Relaxed structures: Mg3Zn2CdO6

A uniaxial stress strained Mg3Zn2CdO6 along [010]. Positive strain is tensile. Indices refer to the conventional cell of the ordered crystal (Pm). The atoms and the rest of the lattice relaxed, so that the only stress is the imposed one.

Mg3Zn2CdO6 (Pm), -0.8% uniaxial strain along [010], relaxed in r2SCAN (VASP):
{"group": "Pm", "cell": {"a": 5.699, "b": 3.249, "c": 8.099, "beta": 90.3}, "sites": [["Cd", "1b", 0.1658, 0.5, 0.6593], ["Mg", "1a", 0.3394, 0, 0.3214], ["Mg", "1a", 0.9976, 0, 0.013], ["Mg", "1b", 0.5045, 0.5, 0.9997], ["O", "1a", 0.3366, 0, 0.0779], ["O", "1a", 0.6628, 0, 0.4191], ["O", "1a", 0.9749, 0, 0.7732], ["O", "1b", 0.1707, 0.5, 0.3901], ["O", "1b", 0.521, 0.5, 0.7574], ["O", "1b", 0.8292, 0.5, 0.0895], ["Zn", "1a", 0.6674, 0, 0.6665], ["Zn", "1b", 0.8301, 0.5, 0.333]]}

Mg3Zn2CdO6 (Pm), -0.8% uniaxial strain along [010], relaxed in PBEsol (VASP):
{"group": "Pm", "cell": {"a": 5.702, "b": 3.256, "c": 8.087, "beta": 90.21}, "sites": [["Cd", "1b", 0.1645, 0.5, 0.6602], ["Mg", "1a", 0.3402, 0, 0.3228], ["Mg", "1a", 0.998, 0, 0.0135], ["Mg", "1b", 0.5043, 0.5, 0.9994], ["O", "1a", 0.3368, 0, 0.0781], ["O", "1a", 0.6652, 0, 0.4186], ["O", "1a", 0.9737, 0, 0.7723], ["O", "1b", 0.1705, 0.5, 0.3914], ["O", "1b", 0.5201, 0.5, 0.7557], ["O", "1b", 0.8293, 0.5, 0.0894], ["Zn", "1a", 0.6662, 0, 0.6655], ["Zn", "1b", 0.8314, 0.5, 0.333]]}

Mg3Zn2CdO6 (Pm), -1.6% uniaxial strain along [010], relaxed in r2SCAN (VASP):
{"group": "Pm", "cell": {"a": 5.723, "b": 3.223, "c": 8.109, "beta": 90.76}, "sites": [["Cd", "1b", 0.1663, 0.5, 0.6591], ["Mg", "1a", 0.3398, 0, 0.3214], ["Mg", "1a", 0.9979, 0, 0.0127], ["Mg", "1b", 0.5046, 0.5, 0.9998], ["O", "1a", 0.336, 0, 0.0782], ["O", "1a", 0.6627, 0, 0.4191], ["O", "1a", 0.9747, 0, 0.7732], ["O", "1b", 0.1702, 0.5, 0.3904], ["O", "1b", 0.5204, 0.5, 0.7579], ["O", "1b", 0.8288, 0.5, 0.0895], ["Zn", "1a", 0.6678, 0, 0.6661], ["Zn", "1b", 0.8309, 0.5, 0.3326]]}

Mg3Zn2CdO6 (Pm), -1.6% uniaxial strain along [010], relaxed in PBEsol (VASP):
{"group": "Pm", "cell": {"a": 5.727, "b": 3.229, "c": 8.098, "beta": 90.68}, "sites": [["Cd", "1b", 0.1654, 0.5, 0.6598], ["Mg", "1a", 0.3401, 0, 0.3228], ["Mg", "1a", 0.9984, 0, 0.0132], ["Mg", "1b", 0.5045, 0.5, 0.9995], ["O", "1a", 0.3363, 0, 0.0785], ["O", "1a", 0.6645, 0, 0.4188], ["O", "1a", 0.974, 0, 0.7723], ["O", "1b", 0.1695, 0.5, 0.3916], ["O", "1b", 0.5198, 0.5, 0.7562], ["O", "1b", 0.8289, 0.5, 0.0895], ["Zn", "1a", 0.6671, 0, 0.6653], ["Zn", "1b", 0.8315, 0.5, 0.3326]]}

Mg3Zn2CdO6 (Pm), -2.4% uniaxial strain along [010], relaxed in r2SCAN (VASP):
{"group": "Pm", "cell": {"a": 5.746, "b": 3.196, "c": 8.119, "beta": 91.2}, "sites": [["Cd", "1b", 0.1667, 0.5, 0.6589], ["Mg", "1a", 0.3401, 0, 0.3213], ["Mg", "1a", 0.9983, 0, 0.0125], ["Mg", "1b", 0.5048, 0.5, 0.9998], ["O", "1a", 0.3355, 0, 0.0786], ["O", "1a", 0.6625, 0, 0.4192], ["O", "1a", 0.9745, 0, 0.7732], ["O", "1b", 0.1697, 0.5, 0.3907], ["O", "1b", 0.5198, 0.5, 0.7583], ["O", "1b", 0.8285, 0.5, 0.0895], ["Zn", "1a", 0.6682, 0, 0.6658], ["Zn", "1b", 0.8315, 0.5, 0.3322]]}

Mg3Zn2CdO6 (Pm), -2.4% uniaxial strain along [010], relaxed in PBEsol (VASP):
{"group": "Pm", "cell": {"a": 5.75, "b": 3.203, "c": 8.109, "beta": 91.11}, "sites": [["Cd", "1b", 0.1664, 0.5, 0.6594], ["Mg", "1a", 0.3402, 0, 0.3227], ["Mg", "1a", 0.9988, 0, 0.0129], ["Mg", "1b", 0.5047, 0.5, 0.9995], ["O", "1a", 0.3357, 0, 0.0788], ["O", "1a", 0.6639, 0, 0.419], ["O", "1a", 0.9742, 0, 0.7723], ["O", "1b", 0.1686, 0.5, 0.3917], ["O", "1b", 0.5195, 0.5, 0.7568], ["O", "1b", 0.8285, 0.5, 0.0895], ["Zn", "1a", 0.668, 0, 0.6651], ["Zn", "1b", 0.8316, 0.5, 0.3322]]}

Mg3Zn2CdO6 (Pm), -2.4% uniaxial strain along [010], other dimensions held, relaxed in r2SCAN (VASP):
{"group": "Pm", "cell": {"a": 5.674, "b": 3.196, "c": 8.089, "beta": 90.16}, "sites": [["Cd", "1b", 0.1687, 0.5, 0.3418], ["Mg", "1a", 0.3391, 0, 0.6795], ["Mg", "1a", 0.9997, 0, 0.9872], ["Mg", "1b", 0.5066, 0.5, 0.0006], ["O", "1a", 0.3366, 0, 0.9217], ["O", "1a", 0.6594, 0, 0.5803], ["O", "1a", 0.9742, 0, 0.2258], ["O", "1b", 0.168, 0.5, 0.6098], ["O", "1b", 0.5205, 0.5, 0.2415], ["O", "1b", 0.8288, 0.5, 0.9099], ["Zn", "1a", 0.6692, 0, 0.3345], ["Zn", "1b", 0.8293, 0.5, 0.6675]]}

Mg3Zn2CdO6 (Pm), -2.4% uniaxial strain along [010], other dimensions held, relaxed in PBEsol (VASP):
{"group": "Pm", "cell": {"a": 5.677, "b": 3.203, "c": 8.077, "beta": 90.27}, "sites": [["Cd", "1b", 0.1672, 0.5, 0.3411], ["Mg", "1a", 0.3402, 0, 0.6781], ["Mg", "1a", 0.9999, 0, 0.9866], ["Mg", "1b", 0.5063, 0.5, 0.0011], ["O", "1a", 0.3365, 0, 0.9215], ["O", "1a", 0.6619, 0, 0.5806], ["O", "1a", 0.9729, 0, 0.2265], ["O", "1b", 0.168, 0.5, 0.6086], ["O", "1b", 0.5193, 0.5, 0.2433], ["O", "1b", 0.8285, 0.5, 0.9099], ["Zn", "1a", 0.6684, 0, 0.3353], ["Zn", "1b", 0.8308, 0.5, 0.6674]]}
